Tetragonal Re2AlGaSi2 from first principles

Re2AlGaSi2 was modelled from ReGaSi (P4/nmm) by making a 1 + 1 superlattice of Ga and Al (100) planes.

We optimised the atoms and lattice with plane-wave r2SCAN in VASP, keeping the symmetry. We then ran the hybrid revPBE0 (VASP) on the result. For comparison we relaxed it with PBEsol (GPAW).

Computing times, on virtual CPUs of a shared Intel Xeon server
Method | k-points | One run
r2SCAN (VASP) | 8×8×3 | not given
r2SCAN (GPAW) | 8×8×3 | 65 s on 2 CPUs
PBEsol (GPAW) | 8×8×3 | 40 s on 2 CPUs
SCAN (GPAW) | 8×8×3 | 85 s on 2 CPUs
r2SCAN-L (VASP) | 8×8×3 | not given
revPBE0 (VASP) | 5×5×2 | not given
RPA@r2SCAN (VASP) | n/a | not given
One run is the wall time to compute the 6-atom cell from scratch, at fixed geometry with those k-points, plus any analysis of its bands, orbitals and charges, which differs between methods. The RPA's time for a cell covers about twenty starts of its program, on the primitive cell and several k-meshes, which count as one run.

Spin-orbit coupling is left out of the properties listed below, though the crystal holds Re. revPBE0 is a global hybrid on revPBE. revPBE0 typically makes a semiconductor's gap 0.6 eV too wide.

{"space_group": "P4mm (No. 99)", "abc_angstrom": [3.182, 3.182, 8.022], "angles": [90, 90, 90], "sites": [["Si", "1a", 0, 0, 0.9147], ["Si", "1b", 0.5, 0.5, 0.085], ["Al", "1a", 0, 0, 0.5875], ["Ga", "1b", 0.5, 0.5, 0.4146], ["Re", "1a", 0, 0, 0.2304], ["Re", "1b", 0.5, 0.5, 0.7678]]}

Method | Band gap (eV) | Formation energy (eV/atom) | Volume per atom (Å³) | Harmonic-mean electron mass (m_e)
r2SCAN | 0.47 | −0.439 | 13.54 | 0.498
revPBE0 | 1.60 | n/a | n/a | n/a
PBEsol | 0.22 | −0.441 | 13.55 | n/a

In r2SCAN the gap is indirect; the valence edge is mainly Re d; the conduction edge is mainly Re d. BLYP in the program VASP disagrees on the formation energy, giving −0.176 eV/atom. The hybrid HSE06 in the program VASP has no result, as it failed a test of convergence.

At 0 K, the machine-learned potential PET-OMAD-S finds no imaginary vibration in a supercell of 24 atoms. The RPA's numerical error is about 5 meV per atom in a crystal with a clear gap and 15 in one without, or at times three times that, so it doesn't resolve smaller differences. In RPA@r2SCAN (VASP), at the r2SCAN geometry, this crystal's formation energy from the elements is −0.414 eV/atom.